Trigonal Ta4CSb2P from first principles

Ta4CSb2P was modelled from Zr4CSb2P (P-3m1) by replacing Zr by Ta.

We optimised the atoms and lattice with plane-wave r2SCAN in our DFT code, keeping the symmetry. For comparison we relaxed it with the hybrid HSE06 (our DFT code) and PBEsol (our DFT code).

Computing times, on virtual CPUs of a shared Intel Xeon server
Method | k-points | One run
r2SCAN (our DFT code) | 12×12×3 | 92 s on 1 CPU
PBEsol (our DFT code) | 12×12×3 | 63 s on 1 CPU
OFR2 (VASP) | 12×12×3 | not given
LAK (VASP) | 12×12×3 | not given
HSE06 (our DFT code) | 10×10×3 | 50 s on 6 CPUs
One run is the wall time to compute the 8-atom cell from scratch, at fixed geometry with those k-points, plus any analysis of its bands, orbitals and charges, which differs between methods.

A machine-learned potential finds that this structure, once disturbed, distorts and gains at least 9 meV per atom. The formation energy's elemental references include diamond-cubic C and orthorhombic P. HSE06 tends to make a metal's bands too wide and its moments too large, so a GGA is often nearer to measurement. The density of states is a broadened average over interpolated bands, and can be 20% or more from the value at the Fermi level itself.

The crystal is trigonal (P-3m1). Its primitive cell in extended XYZ format, in Å:
8
Lattice="3.5169 0 0 -1.7584 3.0457 0 0 0 12.9042" pbc="T T T"
C 0 0 0
P 0 0 6.452
Ta 0 2.03 0.998
Ta 1.758 1.015 11.906
Ta 0 2.03 5.158
Ta 1.758 1.015 7.746
Sb 0 2.03 9.784
Sb 1.758 1.015 3.12

Formation energy (eV/atom): r2SCAN gives −0.307, HSE06 gives −0.357, PBEsol gives −0.321
Volume per atom (Å³): r2SCAN gives 17.28, HSE06 gives 17.08, PBEsol gives 16.91
Bulk modulus (GPa): PBEsol gives 171
Density of states at E_F (states/eV per atom): r2SCAN gives 0.45, HSE06 gives 0.35, PBEsol gives 0.48
Shear modulus (GPa): PBEsol gives 75
Debye temperature from elasticity (K): PBEsol gives 319

It has no band gap in r2SCAN, and the states at the Fermi level are mainly Ta d. It has none in HSE06 either.

At 0 K, PBEsol finds no imaginary vibration at the zone centre, though the machine-learned potential PET-OMat-S finds it unstable, with imaginary vibration in a supercell of 32 atoms (down to 66i cm⁻¹).